Relaxed structures: HfZr2TiS8

In HfZr2TiS8, one S atom in 24 (site 1 of 4) was replaced by O, P or As. All runs used one cell of 36 atoms, in which the atoms and the lattice relaxed.

HfZr2TiS8 (P-3m1), relaxed in r2SCAN+D3(BJ):
{"group": "P-3m1", "cell": {"a": 3.601, "c": 23.229}, "sites": [["Hf", "1b", 0, 0, 0.5], ["S", "2d", "1/3", "2/3", 0.1829], ["S", "2d", "1/3", "2/3", 0.4377], ["S", "2d", "1/3", "2/3", 0.6903], ["S", "2d", "1/3", "2/3", 0.9431], ["Ti", "1a", 0, 0, 0], ["Zr", "2c", 0, 0, 0.2463]]}

HfZr2TiS8 (P-3m1), relaxed in rVV10:
{"group": "P-3m1", "cell": {"a": 3.637, "c": 23.195}, "sites": [["Hf", "1b", 0, 0, 0.5], ["S", "2d", "1/3", "2/3", 0.1823], ["S", "2d", "1/3", "2/3", 0.4367], ["S", "2d", "1/3", "2/3", 0.6892], ["S", "2d", "1/3", "2/3", 0.9422], ["Ti", "1a", 0, 0, 0], ["Zr", "2c", 0, 0, 0.2466]]}

HfZr2TiS8 (P-3m1), relaxed in r2SCAN+D3(BJ)-ATM:
{"group": "P-3m1", "cell": {"a": 3.606, "c": 23.391}, "sites": [["Hf", "1b", 0, 0, 0.5], ["S", "2d", "1/3", "2/3", 0.0565], ["S", "2d", "1/3", "2/3", 0.3092], ["S", "2d", "1/3", "2/3", 0.5619], ["S", "2d", "1/3", "2/3", 0.8166], ["Ti", "1a", 0, 0, 0], ["Zr", "2c", 0, 0, 0.2463]]}

O substituting for S (site 1 of 4) in HfZr2TiS8 (P-3m1), 1 in 24, relaxed in r2SCAN+D3(BJ):
{"group": "P31m", "cell": {"a": 6.205, "c": 23.242}, "sites": [["Hf", "3c", 0, 0.3169, 0.4978], ["O", "1a", 0, 0, 0.4665], ["S", "1a", 0, 0, 0.1824], ["S", "1a", 0, 0, 0.6889], ["S", "1a", 0, 0, 0.9422], ["S", "2b", "1/3", "2/3", 0.1825], ["S", "2b", "1/3", "2/3", 0.4359], ["S", "2b", "1/3", "2/3", 0.6891], ["S", "2b", "1/3", "2/3", 0.9422], ["S", "3c", 0, 0.6539, 0.561], ["S", "3c", 0, 0.6667, 0.0567], ["S", "3c", 0, 0.6667, 0.8165], ["S", "3c", 0, 0.6673, 0.31], ["Ti", "3c", 0, 0.3333, 0.9994], ["Zr", "3c", 0, 0.3333, 0.7527], ["Zr", "3c", 0, 0.3334, 0.2461]]}

O substituting for S (site 1 of 4) in HfZr2TiS8 (P-3m1), 1 in 24, relaxed in rVV10:
{"group": "P31m", "cell": {"a": 6.266, "c": 23.207}, "sites": [["Hf", "3c", 0, 0.3173, 0.4975], ["O", "1a", 0, 0, 0.4655], ["S", "1a", 0, 0, 0.1821], ["S", "1a", 0, 0, 0.6877], ["S", "1a", 0, 0, 0.9414], ["S", "2b", "1/3", "2/3", 0.1821], ["S", "2b", "1/3", "2/3", 0.4347], ["S", "2b", "1/3", "2/3", 0.6879], ["S", "2b", "1/3", "2/3", 0.9414], ["S", "3c", 0, 0.6539, 0.5617], ["S", "3c", 0, 0.6667, 0.0577], ["S", "3c", 0, 0.6667, 0.817], ["S", "3c", 0, 0.6674, 0.3113], ["Ti", "3c", 0, 0.3333, 0.9994], ["Zr", "3c", 0, 0.3333, 0.7523], ["Zr", "3c", 0, 0.3334, 0.2466]]}

O substituting for S (site 1 of 4) in HfZr2TiS8 (P-3m1), 1 in 24, relaxed in r2SCAN+D3(BJ)-ATM:
{"group": "P31m", "cell": {"a": 6.212, "c": 23.415}, "sites": [["Hf", "3c", 0, 0.3168, 0.4979], ["O", "1a", 0, 0, 0.467], ["S", "1a", 0, 0, 0.1829], ["S", "1a", 0, 0, 0.6895], ["S", "1a", 0, 0, 0.9426], ["S", "2b", "1/3", "2/3", 0.1829], ["S", "2b", "1/3", "2/3", 0.4365], ["S", "2b", "1/3", "2/3", 0.6896], ["S", "2b", "1/3", "2/3", 0.9426], ["S", "3c", 0, 0.6538, 0.5607], ["S", "3c", 0, 0.6667, 0.0562], ["S", "3c", 0, 0.6667, 0.816], ["S", "3c", 0, 0.6672, 0.3094], ["Ti", "3c", 0, 0.3333, 0.9993], ["Zr", "3c", 0, 0.3333, 0.7527], ["Zr", "3c", 0, 0.3334, 0.246]]}

P substituting for S (site 1 of 4) in HfZr2TiS8 (P-3m1), 1 in 24, spin-polarized, relaxed in r2SCAN+D3(BJ):
{"group": "P31m", "cell": {"a": 6.24, "c": 22.954}, "sites": [["Hf", "3c", 0, 0.3309, 0.4989], ["P", "1a", 0, 0, 0.4339], ["S", "1a", 0, 0, 0.1842], ["S", "1a", 0, 0, 0.6882], ["S", "1a", 0, 0, 0.9429], ["S", "2b", "1/3", "2/3", 0.1843], ["S", "2b", "1/3", "2/3", 0.4362], ["S", "2b", "1/3", "2/3", 0.6881], ["S", "2b", "1/3", "2/3", 0.9429], ["S", "3c", 0, 0.6666, 0.5626], ["S", "3c", 0, 0.6666, 0.0579], ["S", "3c", 0, 0.6666, 0.8164], ["S", "3c", 0, 0.6682, 0.3126], ["Ti", "3c", 0, 0.3334, 0.0004], ["Zr", "3c", 0, 0.3333, 0.7521], ["Zr", "3c", 0, 0.3334, 0.2485]]}

P substituting for S (site 1 of 4) in HfZr2TiS8 (P-3m1), 1 in 24, spin-polarized, relaxed in rVV10:
{"group": "P31m", "cell": {"a": 6.301, "c": 22.979}, "sites": [["Hf", "3c", 0, 0.3302, 0.4991], ["P", "1a", 0, 0, 0.4333], ["S", "1a", 0, 0, 0.1831], ["S", "1a", 0, 0, 0.6876], ["S", "1a", 0, 0, 0.942], ["S", "2b", "1/3", "2/3", 0.1832], ["S", "2b", "1/3", "2/3", 0.4357], ["S", "2b", "1/3", "2/3", 0.6876], ["S", "2b", "1/3", "2/3", 0.942], ["S", "3c", 0, 0.6661, 0.5638], ["S", "3c", 0, 0.6666, 0.0586], ["S", "3c", 0, 0.6666, 0.8173], ["S", "3c", 0, 0.6683, 0.3129], ["Ti", "3c", 0, 0.3334, 0.0003], ["Zr", "3c", 0, 0.3333, 0.7523], ["Zr", "3c", 0, 0.3334, 0.2481]]}

P substituting for S (site 1 of 4) in HfZr2TiS8 (P-3m1), 1 in 24, spin-polarized, relaxed in r2SCAN+D3(BJ)-ATM:
{"group": "P31m", "cell": {"a": 6.248, "c": 23.096}, "sites": [["Hf", "3c", 0, 0.331, 0.4988], ["P", "1a", 0, 0, 0.4343], ["S", "1a", 0, 0, 0.1848], ["S", "1a", 0, 0, 0.6885], ["S", "1a", 0, 0, 0.9433], ["S", "2b", "1/3", "2/3", 0.185], ["S", "2b", "1/3", "2/3", 0.4365], ["S", "2b", "1/3", "2/3", 0.6884], ["S", "2b", "1/3", "2/3", 0.9433], ["S", "3c", 0, 0.6666, 0.0576], ["S", "3c", 0, 0.6666, 0.8158], ["S", "3c", 0, 0.6666, 0.562], ["S", "3c", 0, 0.6681, 0.3124], ["Ti", "3c", 0, 0.3334, 0.0004], ["Zr", "3c", 0, 0.3333, 0.752], ["Zr", "3c", 0, 0.3334, 0.2487]]}

As substituting for S (site 1 of 4) in HfZr2TiS8 (P-3m1), 1 in 24, relaxed in r2SCAN+D3(BJ):
{"group": "P31m", "cell": {"a": 6.245, "c": 23.015}, "sites": [["As", "1a", 0, 0, 0.4295], ["Hf", "3c", 0, 0.3348, 0.4999], ["S", "1a", 0, 0, 0.1837], ["S", "1a", 0, 0, 0.6889], ["S", "1a", 0, 0, 0.943], ["S", "2b", "1/3", "2/3", 0.1839], ["S", "2b", "1/3", "2/3", 0.437], ["S", "2b", "1/3", "2/3", 0.6888], ["S", "2b", "1/3", "2/3", 0.943], ["S", "3c", 0, 0.6666, 0.0577], ["S", "3c", 0, 0.6666, 0.8167], ["S", "3c", 0, 0.6684, 0.3118], ["S", "3c", 0, 0.6686, 0.563], ["Ti", "3c", 0, 0.3334, 0.0003], ["Zr", "3c", 0, 0.3333, 0.7526], ["Zr", "3c", 0, 0.3334, 0.2478]]}

As substituting for S (site 1 of 4) in HfZr2TiS8 (P-3m1), 1 in 24, relaxed in rVV10:
{"group": "P31m", "cell": {"a": 6.304, "c": 23.053}, "sites": [["As", "1a", 0, 0, 0.4283], ["Hf", "3c", 0, 0.3346, 0.5006], ["S", "1a", 0, 0, 0.1824], ["S", "1a", 0, 0, 0.6885], ["S", "1a", 0, 0, 0.9421], ["S", "2b", "1/3", "2/3", 0.1826], ["S", "2b", "1/3", "2/3", 0.4367], ["S", "2b", "1/3", "2/3", 0.6884], ["S", "2b", "1/3", "2/3", 0.9421], ["S", "3c", 0, 0.6665, 0.0582], ["S", "3c", 0, 0.6666, 0.8176], ["S", "3c", 0, 0.6683, 0.5644], ["S", "3c", 0, 0.6685, 0.3119], ["Ti", "3c", 0, 0.3334, 0.0001], ["Zr", "3c", 0, 0.3333, 0.7529], ["Zr", "3c", 0, 0.3334, 0.2472]]}

As substituting for S (site 1 of 4) in HfZr2TiS8 (P-3m1), 1 in 24, relaxed in r2SCAN+D3(BJ)-ATM:
{"group": "P31m", "cell": {"a": 6.253, "c": 23.159}, "sites": [["As", "1a", 0, 0, 0.4299], ["Hf", "3c", 0, 0.3349, 0.4999], ["S", "1a", 0, 0, 0.1843], ["S", "1a", 0, 0, 0.6892], ["S", "1a", 0, 0, 0.9434], ["S", "2b", "1/3", "2/3", 0.1845], ["S", "2b", "1/3", "2/3", 0.4373], ["S", "2b", "1/3", "2/3", 0.6892], ["S", "2b", "1/3", "2/3", 0.9434], ["S", "3c", 0, 0.6666, 0.0574], ["S", "3c", 0, 0.6666, 0.8161], ["S", "3c", 0, 0.6683, 0.3115], ["S", "3c", 0, 0.6686, 0.5625], ["Ti", "3c", 0, 0.3334, 0.0004], ["Zr", "3c", 0, 0.3333, 0.7525], ["Zr", "3c", 0, 0.3334, 0.2479]]}
